Relaxed structures: Fe9PtPd2

Films of Fe9PtPd2 with (0001) faces were cut to different thicknesses. Each has the bulk's composition, and bare surfaces. Indices refer to the conventional cell of the ordered crystal (P-3m1). On the cubic axes of the simpler crystal in which Pd and Pt aren't told apart, (0001) is of the type {111}. The in-plane lattice was held at the bulk's, and all atoms relaxed.

The (0001) surface of Fe9PtPd2 (P-3m1), 6.4 Å film, spin-polarized, relaxed in PBEsol:
12
Lattice="5.1823 0 0 -2.5911 4.488 0 0 0 17.2704" pbc="T T F"
Pd 2.591 1.496 6.457
Fe 0 1.528 6.554
Fe -1.268 3.724 6.554
Fe 1.268 3.724 6.554
Pt 0 0 8.635
Fe 2.591 0 8.635
Fe -1.296 2.244 8.635
Fe 1.296 2.244 8.635
Fe 1.323 0.764 10.717
Fe 3.859 0.764 10.717
Fe 2.591 2.96 10.717
Pd 0 2.992 10.813

The (0001) surface of Fe9PtPd2 (P-3m1), 12.7 Å film, spin-polarized, relaxed in PBEsol:
24
Lattice="5.1823 0 0 -2.5911 4.488 0 0 0 23.6382" pbc="T T F"
Pd 2.591 1.496 6.468
Fe 0 1.529 6.551
Fe -1.267 3.723 6.551
Fe 1.267 3.723 6.551
Pt 0 0 8.633
Fe 2.591 0.008 8.646
Fe 1.303 2.24 8.646
Fe 3.879 2.24 8.646
Fe 1.291 0.745 10.759
Fe 3.892 0.745 10.759
Pd 0 2.992 10.775
Fe 2.591 2.998 10.759
Fe 0 1.49 12.879
Pd 2.591 1.496 12.863
Fe -1.3 3.743 12.879
Fe 1.3 3.743 12.879
Pt 0 0 15.005
Fe -1.288 2.248 14.992
Fe 1.288 2.248 14.992
Fe 0 4.48 14.992
Fe 1.325 0.765 17.087
Fe 3.858 0.765 17.087
Fe 2.591 2.958 17.087
Pd 0 2.992 17.17

The (0001) surface of Fe9PtPd2 (P-3m1), 19.1 Å film, spin-polarized, relaxed in PBEsol:
36
Lattice="5.1823 0 0 -2.5911 4.488 0 0 0 30.006" pbc="T T F"
Pd 2.591 1.496 6.476
Fe 0 1.531 6.566
Fe -1.265 3.722 6.566
Fe 1.265 3.722 6.566
Pt 0 0 8.642
Fe 2.591 0.009 8.655
Fe 1.303 2.24 8.655
Fe 3.879 2.24 8.655
Fe 1.291 0.746 10.763
Fe 3.891 0.746 10.763
Pd 0 2.992 10.778
Fe 2.591 2.997 10.763
Fe 0 1.496 12.882
Pd 2.591 1.496 12.868
Fe -1.296 3.74 12.882
Fe 1.296 3.74 12.882
Pt 0 0 15.003
Fe 2.591 0 15.003
Fe -1.296 2.244 15.003
Fe 1.296 2.244 15.003
Fe 1.296 0.748 17.124
Fe 3.887 0.748 17.124
Pd 0 2.992 17.138
Fe 2.591 2.992 17.124
Fe 0 1.491 19.243
Pd 2.591 1.496 19.228
Fe -1.3 3.742 19.243
Fe 1.3 3.742 19.243
Pt 0 0 21.364
Fe -1.288 2.248 21.351
Fe 1.288 2.248 21.351
Fe 0 4.479 21.351
Fe 1.326 0.766 23.44
Fe 3.856 0.766 23.44
Fe 2.591 2.957 23.44
Pd 0 2.992 23.53
